Relaxed structures: Bi3Se4

In Bi3Se4, one Bi atom in 12 (site 2 of 2) was replaced by Ca or Zr. All runs used one cell of 28 atoms, in which the atoms and the lattice relaxed.

Bi3Se4 (R-3m), relaxed in r2SCAN+D3(BJ)-ATM:
{"group": "R-3m", "cell": {"a": 4.318, "c": 38.199}, "sites": [["Bi", "3a", 0, 0, 0], ["Bi", "6c", 0, 0, 0.4275], ["Se", "6c", 0, 0, 0.1302], ["Se", "6c", 0, 0, 0.2909]]}

Ca substituting for Bi (site 2 of 2) in Bi3Se4 (R-3m), 1 in 12, relaxed in r2SCAN+D3(BJ):
{"group": "R3m", "cell": {"a": 8.557, "c": 38.717}, "sites": [["Bi", "3a", 0, 0, 0.0711], ["Bi", "3a", 0, 0, 0.4986], ["Bi", "9b", 0.0002, 0.5001, 0.0723], ["Bi", "9b", 0.0016, 0.5008, 0.5003], ["Bi", "9b", 0.007, 0.5035, 0.9296], ["Ca", "3a", 0, 0, 0.9244], ["Se", "3a", 0, 0, 0.2088], ["Se", "3a", 0, 0, 0.3699], ["Se", "3a", 0, 0, 0.631], ["Se", "3a", 0, 0, 0.7902], ["Se", "9b", 0.167, 0.3339, 0.7026], ["Se", "9b", 0.1687, 0.3374, 0.1241], ["Se", "9b", 0.1695, 0.3391, 0.9642], ["Se", "9b", 0.171, 0.3421, 0.5422]]}

Ca substituting for Bi (site 2 of 2) in Bi3Se4 (R-3m), 1 in 12, relaxed in rVV10:
{"group": "R3m", "cell": {"a": 8.701, "c": 38.818}, "sites": [["Bi", "3a", 0, 0, 0.0695], ["Bi", "3a", 0, 0, 0.499], ["Bi", "9b", 0.0005, 0.5003, 0.0704], ["Bi", "9b", 0.0013, 0.5007, 0.5004], ["Bi", "9b", 0.0058, 0.5029, 0.9313], ["Ca", "3a", 0, 0, 0.9256], ["Se", "3a", 0, 0, 0.2099], ["Se", "3a", 0, 0, 0.367], ["Se", "3a", 0, 0, 0.6341], ["Se", "3a", 0, 0, 0.7894], ["Se", "9b", 0.1672, 0.3344, 0.6996], ["Se", "9b", 0.1675, 0.3351, 0.9665], ["Se", "9b", 0.1684, 0.3369, 0.1234], ["Se", "9b", 0.1705, 0.3409, 0.5435]]}

Ca substituting for Bi (site 2 of 2) in Bi3Se4 (R-3m), 1 in 12, relaxed in r2SCAN+D3(BJ)-ATM:
{"group": "R3m", "cell": {"a": 8.565, "c": 38.916}, "sites": [["Bi", "3a", 0, 0, 0.5014], ["Bi", "3a", 0, 0, 0.9286], ["Bi", "9b", 0.1668, 0.3336, 0.2608], ["Bi", "9b", 0.1675, 0.335, 0.833], ["Bi", "9b", 0.1702, 0.3404, 0.404], ["Ca", "3a", 0, 0, 0.0759], ["Se", "3a", 0, 0, 0.2097], ["Se", "3a", 0, 0, 0.3695], ["Se", "3a", 0, 0, 0.6297], ["Se", "3a", 0, 0, 0.7914], ["Se", "9b", 0.0005, 0.5002, 0.6303], ["Se", "9b", 0.0042, 0.5021, 0.209], ["Se", "9b", 0.0059, 0.503, 0.3696], ["Se", "9b", 0.0089, 0.5045, 0.7913]]}

Ca substituting for Bi (site 2 of 2) in Bi3Se4 (R-3m), 1 in 12, relaxed in HSE06+D3(BJ):
{"group": "R3m", "cell": {"a": 8.469, "c": 37.263}, "sites": [["Bi", "3a", 0, 0, 0.5014], ["Bi", "3a", 0, 0, 0.93], ["Bi", "9b", 0.1667, 0.3333, 0.2623], ["Bi", "9b", 0.1674, 0.3347, 0.833], ["Bi", "9b", 0.1698, 0.3396, 0.4028], ["Ca", "3a", 0, 0, 0.0738], ["Se", "3a", 0, 0, 0.2106], ["Se", "3a", 0, 0, 0.3665], ["Se", "3a", 0, 0, 0.6323], ["Se", "3a", 0, 0, 0.7903], ["Se", "9b", 0.0009, 0.5005, 0.6334], ["Se", "9b", 0.0031, 0.5016, 0.2101], ["Se", "9b", 0.0066, 0.5033, 0.3666], ["Se", "9b", 0.0076, 0.5038, 0.7901]]}

Zr substituting for Bi (site 2 of 2) in Bi3Se4 (R-3m), 1 in 12, relaxed in r2SCAN+D3(BJ):
{"group": "R3m", "cell": {"a": 8.654, "c": 37.363}, "sites": [["Bi", "3a", 0, 0, 0.5007], ["Bi", "3a", 0, 0, 0.9283], ["Bi", "9b", 0.0002, 0.5001, 0.5001], ["Bi", "9b", 0.0031, 0.5015, 0.072], ["Bi", "9b", 0.1667, 0.3334, 0.2619], ["Se", "3a", 0, 0, 0.2102], ["Se", "3a", 0, 0, 0.3694], ["Se", "3a", 0, 0, 0.6319], ["Se", "3a", 0, 0, 0.7908], ["Se", "9b", 0.0025, 0.5013, 0.6307], ["Se", "9b", 0.0127, 0.5063, 0.2074], ["Se", "9b", 0.0275, 0.5137, 0.787], ["Se", "9b", 0.18, 0.36, 0.7056], ["Zr", "3a", 0, 0, 0.0746]]}

Zr substituting for Bi (site 2 of 2) in Bi3Se4 (R-3m), 1 in 12, relaxed in rVV10:
{"group": "R3m", "cell": {"a": 8.773, "c": 37.921}, "sites": [["Bi", "3a", 0, 0, 0.501], ["Bi", "3a", 0, 0, 0.9304], ["Bi", "9b", 0.0001, 0.5, 0.5], ["Bi", "9b", 0.0032, 0.5016, 0.0703], ["Bi", "9b", 0.1669, 0.3337, 0.2636], ["Se", "3a", 0, 0, 0.2108], ["Se", "3a", 0, 0, 0.3664], ["Se", "3a", 0, 0, 0.6345], ["Se", "3a", 0, 0, 0.7896], ["Se", "9b", 0.0011, 0.5005, 0.6334], ["Se", "9b", 0.0096, 0.5048, 0.2082], ["Se", "9b", 0.0255, 0.5127, 0.7858], ["Se", "9b", 0.1817, 0.3635, 0.7033], ["Zr", "3a", 0, 0, 0.0735]]}

Zr substituting for Bi (site 2 of 2) in Bi3Se4 (R-3m), 1 in 12, relaxed in r2SCAN+D3(BJ)-ATM:
{"group": "R3m", "cell": {"a": 8.659, "c": 37.595}, "sites": [["Bi", "3a", 0, 0, 0.5008], ["Bi", "3a", 0, 0, 0.9282], ["Bi", "9b", 0.0001, 0.5001, 0.9282], ["Bi", "9b", 0.0002, 0.5001, 0.5], ["Bi", "9b", 0.0032, 0.5016, 0.0723], ["Se", "3a", 0, 0, 0.21], ["Se", "3a", 0, 0, 0.3698], ["Se", "3a", 0, 0, 0.6313], ["Se", "3a", 0, 0, 0.7909], ["Se", "9b", 0.0023, 0.5012, 0.6303], ["Se", "9b", 0.0125, 0.5062, 0.2073], ["Se", "9b", 0.0276, 0.5138, 0.7872], ["Se", "9b", 0.18, 0.36, 0.706], ["Zr", "3a", 0, 0, 0.0748]]}

Zr substituting for Bi (site 2 of 2) in Bi3Se4 (R-3m), 1 in 12, relaxed in HSE06+D3(BJ):
{"group": "R3m", "cell": {"a": 8.573, "c": 35.84}, "sites": [["Bi", "3a", 0, 0, 0.4988], ["Bi", "3a", 0, 0, 0.9275], ["Bi", "9b", 0.0008, 0.5004, 0.5008], ["Bi", "9b", 0.0032, 0.5016, 0.0714], ["Bi", "9b", 0.167, 0.3339, 0.2632], ["Se", "3a", 0, 0, 0.2111], ["Se", "3a", 0, 0, 0.367], ["Se", "3a", 0, 0, 0.6346], ["Se", "3a", 0, 0, 0.7902], ["Se", "9b", 0.0055, 0.5028, 0.6326], ["Se", "9b", 0.0151, 0.5076, 0.208], ["Se", "9b", 0.0272, 0.5136, 0.7864], ["Se", "9b", 0.1793, 0.3586, 0.7033], ["Zr", "3a", 0, 0, 0.0735]]}
